Computed properties of NbTaGe (I4/mmm)

NbTaGe was modelled from ZrTaGe (I4/mmm) by replacing Zr by Nb.

Our DFT code relaxed the cell in r2SCAN, with our DFT code's soft PAW datasets, plane waves to 500 eV, Gaussian smearing of 0.1 eV. A copy was also relaxed with the hybrid HSE06 (our DFT code) and PBEsol (our DFT code).

Computing times, on virtual CPUs of a shared AMD EPYC server
Method | k-points | One run
r2SCAN (our DFT code) | 9×9×9 | 52 s on 1 CPU
PBEsol (our DFT code) | 9×9×9 | 33 s on 1 CPU
MS2 (VASP) | 9×9×9 | not given
r2SCAN-L (VASP) | 9×9×9 | not given
HSE06 (our DFT code) | 7×7×7 | 46 s on 4 CPUs
HSE12s (our DFT code) | 7×7×7 | 54 s on 4 CPUs
PBEsol+DMFT (w2dynamics) | 10×10×10 | not given
One run is the wall time to compute the 6-atom cell from scratch, at fixed geometry with those k-points, plus any analysis of its bands, orbitals and charges, which differs between methods. DMFT's k-points and times are for primitive cells, which can have fewer atoms, and one run covers its bands and all the iterations of its loop.

A machine-learned potential finds that this structure, once disturbed, distorts and gains at least 7 meV per atom. HSE06 tends to make a metal's bands too wide and its moments too large, so a GGA is often nearer to measurement. The density of states is a broadened average over interpolated bands, and can be 20% or more from the value at the Fermi level itself.

Formation energy (eV/atom): r2SCAN gives −0.372, HSE06 gives −0.423, PBEsol gives −0.363
Volume per atom (Å³): r2SCAN gives 17.30, HSE06 gives 17.19, PBEsol gives 16.97
Bulk modulus (GPa): r2SCAN gives 184, HSE06 gives 190, PBEsol gives 188
Density of states at E_F (states/eV per atom): r2SCAN gives 0.51, HSE06 gives 0.42, PBEsol gives 0.56
Shear modulus (GPa): r2SCAN gives 56, HSE06 gives 62, PBEsol gives 46
Highest phonon at Γ (cm⁻¹): HSE06 gives 260, PBEsol gives 254

It has no band gap in r2SCAN, and the states at the Fermi level are mainly Nb d and Ta d. It has none in HSE06 or HSE12s either. Dynamical mean-field theory (PBEsol+DMFT in w2dynamics; U = 3 eV and J = 0.48 eV on Nb d) describes the paramagnet at 600 K. Such results depend on U and J. The paramagnet is a Fermi liquid. It has a mass enhancement of 1.1 and no large unscreened d moment.

At 0 K, PBEsol finds no imaginary vibration at the zone centre, though the machine-learned potential PET-OMat-S finds it unstable, with imaginary vibration in a supercell of 24 atoms (down to 44i cm⁻¹).

The crystal is tetragonal, I4/mmm (No. 139), with a = 3.820 Å, c = 14.233 Å. Its sites are Ge 4e (0, 0, 0.3594); Nb 4e (0, 0, 0.1729); Ta 4c (0, 1/2, 0).